Magnetic moments of Sr3VO5 (I4/mcm)

The starting structure is that of Ba3CrO5 (I4/mcm), with Cr replaced by V, and Ba replaced by Sr.

VASP relaxed the atoms and the lattice in PBE+U, with PBE PAW potentials (O, V_pv, Sr_sv), a 520 eV cutoff, Gaussian smearing of 0.05 eV, U = 3.25 eV on V d and 5×5×5 k-points along the computed cell's own vectors. r2SCAN was run once at that geometry, with no U, from the same starting spins. The spins are collinear and spin–orbit coupling is left out, so no moment has an orbital part. An atom's moment is the part within a sphere round it, so the atoms' moments needn't add up to the cell's. In a test, such moments on V to Ni lay typically 0.2 to 0.4 μB from measured ordered moments. In a test, a search of spin orders like the one below ended with antiparallel spins for three in four known antiferromagnets, and with parallel ones for seven in eight ferromagnets.

Computing times, on virtual CPUs of a shared server
Method | k-points | Work | Runs | Total CPU time
PBE+U (VASP) | 5×5×5 | 1 cell of 18 atoms, relaxed | 5 | 1.8 h
r2SCAN (VASP) | 5×5×5 | 1 cell of 18 atoms, fixed geometry | 1 | 78 min
A total includes any relaxation, mostly from another method's geometry, and further runs for band edges, spin states, other properties or references, whose cells and meshes can differ.

A machine-learned potential finds that the relaxed structure, once disturbed, distorts and gains about 6 meV per atom or more. The PBE+U formation energy is against the pure elements, each relaxed by the same method but with no U on V. It includes the fitted corrections of Wang et al. (2021) that the Materials Project uses: −0.687 eV for each O and −1.700 eV for each V. In a test on known compounds, such values lay typically 0.05 eV per atom from measured enthalpies, and over 0.18 in one case of ten. It doesn't show whether the crystal is stable against other compounds.

Net spin moment of the 18-atom cell: PBE+U gives 0.00 μB, r2SCAN gives 0.00 μB
Formation energy: PBE+U gives −2.945 eV/atom
Volume: PBE+U gives 15.53 Å³ per atom

In PBE+U the state given has antiparallel spins that cancel, and a gap at the computed k-points. Its spins started with sizes of 3 μB on V. The crystal was first relaxed from a start with parallel spins, and one other pattern of signs was then tried at that geometry. That lay 1 meV per atom of V below the first state, so it was relaxed in its turn and is the one given. The first had parallel spins, with a net moment of 2.00 μB for this cell. So small a difference leaves the true order open. The relaxation kept the symmetry of the atoms and their starting spins. Any distortions of under 0.02 Å were then averaged out.

The crystal is tetragonal (I4/mcm). Its 18-atom cell in fractional coordinates:
a, b, c = 7.57, 7.57, 7.57 Å; α, β, γ = 125.12°, 125.12°, 81.33°
O 0 0 0
O 0.5 0.5 0
O 0.5081 0.0081 0.2093
O 0.2012 0.7012 0.2093
O 0.4919 0.9919 0.7907
O 0.9919 0.2012 0.5
O 0.7012 0.4919 0.5
O 0.0081 0.7988 0.5
O 0.2988 0.5081 0.5
O 0.7988 0.2988 0.7907
V 0.25 0.75 0.5
V 0.75 0.25 0.5
Sr 0.75 0.75 0
Sr 0.25 0.25 0
Sr 0.3189 0.1811 0.5
Sr 0.6811 0.8189 0.5
Sr 0.1811 0.6811 0.8621
Sr 0.8189 0.3189 0.1379

Spin moments in μB, in the same order of atoms:
PBE+U: 0.00 0.00 0.01 −0.01 −0.01 0.01 0.01 −0.01 −0.01 0.01 0.95 −0.95 0.00 0.00 0.00 0.00 0.00 0.00
r2SCAN: 0.00 0.00 0.00 0.00 0.00 0.00 0.00 0.00 0.00 0.00 0.93 −0.93 0.00 0.00 0.00 0.00 0.00 0.00